Monoclinic WAlSe4 from first principles

WAlSe4 was modelled from WAlO4 (C2/m) by replacing O by Se.

How was it computed?
We optimised the atoms and lattice with plane-wave r2SCAN in our DFT code, keeping the symmetry. For comparison we relaxed it with the hybrid HSE06 (our DFT code) and PBEsol (our DFT code).

Computing times, on virtual CPUs of a shared AMD EPYC server
Method | k-points | One run
r2SCAN (our DFT code) | 5×5×6 | 2.9 min on 1 CPU
PBEsol (our DFT code) | 5×5×6 | 1.8 min on 1 CPU
r2SCAN (our DFT code, second run) | 5×5×6 | 98 s on 1 CPU
r2SCAN0 (VASP) | 3×3×3 | not given
HSE06 (our DFT code) | 5×5×6 | 98 s on 8 CPUs
One run is the wall time to compute the 12-atom cell from scratch, at fixed geometry with those k-points, plus any analysis of its bands, orbitals and charges, which differs between methods.

Where are the atoms?
The crystal is monoclinic (C2/m). Its primitive cell in fractional coordinates:
a, b, c = 6.736, 6.736, 6.487 Å; α, β, γ = 96.54°, 96.54°, 63.48°
Se 0.1144 0.1144 0.8746
Se 0.8856 0.8856 0.1254
Se 0.3543 0.3543 0.1342
Se 0.6457 0.6457 0.8658
Se 0.8602 0.3881 0.3506
Se 0.1398 0.6119 0.6494
Se 0.6119 0.1398 0.6494
Se 0.3881 0.8602 0.3506
Al 0.215 0.215 0.5649
Al 0.785 0.785 0.4351
W 0.6981 0.3019 0
W 0.3019 0.6981 0

Al has 5 Se at 2.45 to 2.49 Å.

What does the calculation predict?
Formation energy (eV/atom): r2SCAN gives −0.529, HSE06 gives −0.485, PBEsol gives −0.454
Volume per atom (Å³): r2SCAN gives 21.75, HSE06 gives 21.46, PBEsol gives 20.71
Bulk modulus (GPa): PBEsol gives 64
Shear modulus (GPa): PBEsol gives 38
Debye temperature from elasticity (K): PBEsol gives 281
Highest TO phonon at Γ (cm⁻¹): r2SCAN gives 332, HSE06 gives 340, PBEsol gives 344

It has no band gap in r2SCAN. It has none in HSE06 either. GAM in the program VASP disagrees on the formation energy, giving 0.093 eV/atom.

What is known of its stability?
At 0 K, r2SCAN finds no imaginary vibration at the zone centre.